Computed properties of SrAu4As4 (I4/m)

SrAu4As4 was modelled from CaAu4Bi4 (I4/m) by replacing Ca by Sr, then replacing Bi by As.

Our DFT code relaxed the cell in r2SCAN, with our DFT code's soft PAW datasets, plane waves to 500 eV, Gaussian smearing of 0.1 eV. A copy was also relaxed with PBEsol (our DFT code) and the machine-learned potential PET-MAD-S 1.6.

Computing times, on virtual CPUs of a shared AMD EPYC server
Method | k-points | One run
r2SCAN (our DFT code) | 7×7×7 | 81 s on 1 CPU
r2SCAN (VASP) | 7×7×7 | not given
PBEsol (our DFT code) | 7×7×7 | 54 s on 1 CPU
r2SCAN+SOC (our DFT code) | 7×7×7 | 1.9 min on 2 CPUs
HSE06 (our DFT code) | 7×7×7 | 44 s on 12 CPUs
PET-MAD-S 1.6 | n/a | under 1 s on 1 CPU
One run is the wall time to compute the 9-atom cell from scratch, at fixed geometry with those k-points, plus any analysis of its bands, orbitals and charges, which differs between methods.

The density of states is a broadened average over interpolated bands, and can be 20% or more from the value at the Fermi level itself.

data_SrAu4As4
_symmetry_space_group_name_H-M 'I4/m'
_symmetry_Int_Tables_number 87
_cell_length_a 9.096
_cell_length_b 9.096
_cell_length_c 5.029
_cell_angle_alpha 90
_cell_angle_beta 90
_cell_angle_gamma 90
loop_
_atom_site_label
_atom_site_fract_x
_atom_site_fract_y
_atom_site_fract_z
Sr1 0 0 0
Au1 0.2235 0.4244 0
As1 0.3089 0.1604 0

Method | Formation energy (eV/atom) | Volume per atom (Å³) | Density of states at E_F (states/eV per atom) | Highest phonon at Γ (cm⁻¹)
r2SCAN | −0.320 | 23.12 | 0.22 | n/a
PBEsol | −0.259 | 22.57 | 0.26 | 215
PET-MAD-S 1.6 | −0.323 | 23.13 | n/a | 211

It has no band gap in r2SCAN. It has none in HSE06 either.

At 0 K, PET-MAD-S 1.6 finds almost no stiffness against one strain.